Relaxed structures: Sr2CoReO6

In Sr2CoReO6, one O atom in 24 (site 1 of 3) was replaced by N, F or Cl. All runs used one cell of 40 atoms, in which the atoms and the lattice relaxed.

N substituting for O (site 1 of 3) in Sr2CoReO6 (P21/c), 1 in 24, spin-polarized, not the ground state, relaxed in r2SCAN:
40
Lattice="5.6039 -5.5775 -0.0011 -5.5881 -5.5616 -0.0079 -0.0176 5.5632 -7.8362" pbc="T T T"
Co 0 -5.573 -7.84
Re -2.805 -2.79 -7.784
Co -0.012 -0.011 -7.831
O 1.327 -4.006 -7.664
O -4.004 -1.336 -7.659
O 1.573 -1.329 -7.699
O 1.338 1.566 -7.634
O -2.542 -2.804 -5.933
O 3.001 -2.782 -5.943
Sr 0.075 -2.713 -5.882
Sr 2.804 -0.053 -5.874
Sr -2.817 0.177 -5.879
Sr -0.11 2.837 -5.897
O -0.223 -5.602 -5.842
O -0.241 -0.05 -5.834
O 1.409 -6.817 -4.11
O 1.261 -4.127 -4.073
O 1.433 -1.268 -4.051
O 1.216 1.418 -4.139
Re 0.009 -5.577 -3.927
Co -2.817 -2.788 -3.861
Co 2.799 -2.788 -3.944
Re 0.002 0.001 -3.922
O -1.403 -4.332 -3.778
O -1.254 -7.014 -3.723
O 4.166 -4.312 -3.738
O -1.232 -1.417 -3.741
Sr -0.058 -8.443 -1.968
Sr -2.757 -5.679 -1.985
Sr 2.798 -5.574 -1.992
O 0.233 -5.534 -2.006
Sr 0.023 -2.841 -1.983
O 0.249 0.037 -2.004
N -2.996 -2.792 -1.946
O 2.578 -2.79 -1.85
O -1.338 -7.149 -0.169
Re -2.817 -2.78 -0.187
O -1.329 -1.563 -0.174
O -1.578 -4.252 -0.137
O 4.006 -4.246 -0.148

N substituting for O (site 1 of 3) in Sr2CoReO6 (P21/c), 1 in 24, spin-polarized, not the ground state, relaxed in PBEsol:
40
Lattice="5.5471 -5.5223 0.0065 -5.5402 -5.5153 -0.0021 -0.0143 5.5219 -7.801" pbc="T T T"
Co -0.008 -5.513 -7.785
Re -2.787 -2.756 -7.752
Co -0.015 -0.001 -7.783
O 1.297 -3.979 -7.603
O -3.997 -1.306 -7.603
O 1.535 -1.292 -7.624
O 1.308 1.542 -7.604
O -2.478 -2.799 -5.9
O 2.975 -2.758 -5.898
Sr 0.068 -2.668 -5.852
Sr 2.777 0.01 -5.86
Sr -2.789 0.18 -5.873
Sr -0.102 2.833 -5.893
O -0.238 -5.519 -5.791
O -0.253 -0.051 -5.789
O -4.084 -1.191 -4.132
O 1.185 1.466 -4.148
O 1.204 -4.048 -4.028
O 1.469 -1.199 -4.037
Re 0.007 -5.525 -3.903
Co 2.763 -2.752 -3.899
Re 0.005 0.007 -3.903
Co -2.822 -2.756 -3.797
O -1.194 -6.992 -3.713
O -1.465 -4.334 -3.74
O 4.085 -4.31 -3.706
O -1.188 -1.461 -3.722
Sr 2.771 -5.551 -1.95
O 0.244 -5.508 -2.007
O 0.27 0.051 -2.012
Sr -0.069 -8.381 -1.924
Sr -2.73 -5.626 -1.94
N -2.982 -2.76 -1.944
Sr -0.003 -2.833 -1.941
O 2.536 -2.747 -1.86
O -1.325 -7.058 -0.179
O 3.983 -4.219 -0.184
Re -2.801 -2.753 -0.167
O -1.309 -1.529 -0.16
O -1.546 -4.221 -0.131

F substituting for O (site 1 of 3) in Sr2CoReO6 (P21/c), 1 in 24, spin-polarized, not the ground state, relaxed in r2SCAN (doubtful):
40
Lattice="5.5656 -5.501 -0.0009 -5.6409 -5.5768 -0.0001 0.0334 5.5381 -7.9277" pbc="T T T"
Co 5.594 0.03 -7.914
Re 2.803 -2.749 -7.772
O 1.432 1.517 -7.759
O -4.122 -1.391 -7.733
O 1.498 -1.365 -7.744
O 1.394 -4.052 -7.624
O -2.524 -2.819 -6.069
O -0.35 -5.551 -5.853
Sr -0.036 -2.741 -5.949
O 3.137 -2.672 -5.92
O -0.302 -0.079 -5.906
Sr -2.821 -0.029 -5.928
Sr 2.781 0.085 -5.933
Sr 0.075 2.845 -5.946
O 1.219 -4.15 -4.167
O -4.184 -1.328 -4.154
O 1.375 -1.277 -4.163
O 1.301 1.419 -4.223
Co -2.804 -2.785 -4.098
Re -0.006 -0.001 -3.98
Re -0.046 -5.533 -3.939
Co 2.759 -2.754 -3.936
O 4.174 -4.231 -3.784
O -1.304 -6.918 -3.717
O -1.458 -4.232 -3.704
O -1.311 -1.419 -3.706
O 0.307 0.083 -2.058
Sr -0.106 -8.387 -1.981
Sr -2.841 -5.593 -1.984
Sr 2.79 -5.569 -1.994
O 0.25 -5.528 -2.029
Sr -0.027 -2.791 -1.967
O 2.516 -2.738 -1.952
F -3.178 -2.829 -1.945
O -1.427 -1.496 -0.273
O -1.481 -7.059 -0.241
O -1.548 -4.171 -0.21
O 4.077 -4.163 -0.249
Co -0.024 -5.544 -0.028
Re 2.782 -2.756 -0.044

F substituting for O (site 1 of 3) in Sr2CoReO6 (P21/c), 1 in 24, spin-polarized, not the ground state, relaxed in PBEsol:
40
Lattice="5.5445 -5.5038 0.0017 -5.5463 -5.5056 0.0018 -0.0039 5.5072 -7.872" pbc="T T T"
Co -5.535 0.012 -7.867
O 1.339 -3.97 -7.663
Re 2.798 -2.749 -7.689
O -4.015 -1.307 -7.668
O 1.549 -1.319 -7.668
O 1.322 1.524 -7.662
O -2.483 -2.759 -6.011
O 3.134 -2.784 -5.883
Sr -0.016 -2.662 -5.905
Sr -2.796 0.032 -5.873
Sr 2.749 0.125 -5.89
Sr 0.088 2.844 -5.879
O -0.308 -5.55 -5.827
O -0.305 0.001 -5.836
O 1.212 -4.057 -4.177
O 1.44 -1.226 -4.18
Co -2.754 -2.752 -4.085
O -4.091 -1.232 -4.118
O 1.237 1.455 -4.109
Re -0.008 -5.499 -3.926
Co 2.757 -2.757 -3.907
Re -0.003 -0.003 -3.933
O -1.224 -6.951 -3.701
O -1.462 -4.265 -3.708
O 4.095 -4.285 -3.704
O -1.237 -1.458 -3.714
Sr -0.061 -8.355 -1.961
Sr -2.76 -5.615 -1.983
Sr 2.789 -5.576 -1.967
O 0.292 -5.461 -2.034
O 0.291 0.005 -2.037
Sr -0.018 -2.835 -1.95
F -3.124 -2.709 -1.916
O 2.476 -2.739 -1.916
O -1.572 -4.169 -0.276
O -1.364 -1.522 -0.256
O -1.335 -7.014 -0.234
O 4.005 -4.195 -0.223
Co 0.016 -5.515 -0.001
Re 2.769 -2.75 -0.03

Cl substituting for O (site 1 of 3) in Sr2CoReO6 (P21/c), 1 in 24, spin-polarized, not the ground state, relaxed in r2SCAN (doubtful):
40
Lattice="5.5775 -5.5435 -0.0048 -5.5789 -5.5448 0.0044 0.0025 5.5434 -8.1842" pbc="T T T"
Re -2.797 -2.762 -8.155
Co 0.031 -5.529 -8.138
O 1.285 1.553 -8.05
O -3.996 -1.264 -8.027
O 1.648 -1.341 -7.982
Re 2.833 -2.777 -7.944
O 1.334 -3.987 -7.766
O -2.56 -2.785 -6.305
Sr 0.053 2.896 -6.152
O 3.112 -2.776 -6.105
Sr 0.018 -2.679 -6.094
O -0.252 -0.036 -6.09
Sr -2.792 0.097 -6.086
Sr 2.795 0.064 -6.116
O -0.275 -5.607 -6.005
Co -2.734 -2.759 -4.407
O -4.13 -1.185 -4.358
O 1.179 1.435 -4.409
O 1.523 -1.207 -4.284
O 1.227 -4.054 -4.232
Re 0.008 -5.55 -4.084
Co 2.779 -2.777 -4.065
Re 0.021 0.007 -4.121
O -1.455 -4.357 -3.996
O -1.151 -1.461 -4.017
O 4.075 -4.351 -3.878
O -1.222 -7.036 -3.844
Cl -3.122 -2.793 -2.155
O 0.263 0.011 -2.18
Sr -2.743 -5.749 -2.084
O 0.219 -5.48 -2.146
Sr -0.31 -8.498 -2.021
Sr 2.76 -5.451 -2.012
Sr 0.033 -2.784 -2.028
O 2.569 -2.772 -1.91
O -1.301 -7.087 -0.182
O 4.009 -4.27 -0.16
O -1.646 -4.21 -0.183
O -1.258 -1.583 -0.087
Co -0.007 -5.55 -0.016

Cl substituting for O (site 1 of 3) in Sr2CoReO6 (P21/c), 1 in 24, spin-polarized, not the ground state, relaxed in PBEsol (doubtful):
40
Lattice="5.5418 -5.5031 0.0036 -5.5631 -5.5245 0.0123 0.0122 5.525 -8.0575" pbc="T T T"
Re 2.76 2.777 -8.054
Co 0.029 -5.47 -8.002
Co 0.025 -0.014 -8.03
O -4.033 -1.305 -7.905
O 1.329 1.527 -7.878
Re 2.828 -2.72 -7.783
O 1.573 -1.3 -7.783
O 1.38 -3.978 -7.613
O -2.512 -2.743 -6.178
Sr 0.095 2.898 -6.062
Sr -0.017 -2.665 -6.026
O 3.176 -2.665 -5.956
Sr -2.764 0.073 -6.026
Sr 2.772 0.123 -5.999
O -0.303 -5.557 -5.937
O -0.289 -0.081 -5.94
O 1.176 1.468 -4.374
Co -2.719 -2.703 -4.273
O -4.068 -1.175 -4.305
O 1.178 -4.017 -4.211
O 1.507 -1.178 -4.189
Re 0.001 -5.5 -4.035
Co 2.722 -2.769 -4.026
Re 0.021 -0.002 -4.037
O -1.496 -4.329 -3.908
O -1.14 -1.507 -3.854
O -1.188 -6.978 -3.78
O 4.047 -4.35 -3.811
O 0.247 -5.445 -2.121
Cl -3.193 -2.854 -2.082
O 0.297 0.074 -2.134
Sr -0.366 -8.43 -2.008
Sr -2.722 -5.712 -2.022
Sr 2.753 -5.491 -1.951
Sr -0.003 -2.825 -1.969
O 2.53 -2.775 -1.935
O -1.367 -7.024 -0.214
O 4.004 -4.198 -0.18
O -1.335 -1.507 -0.228
O -1.551 -4.178 -0.125
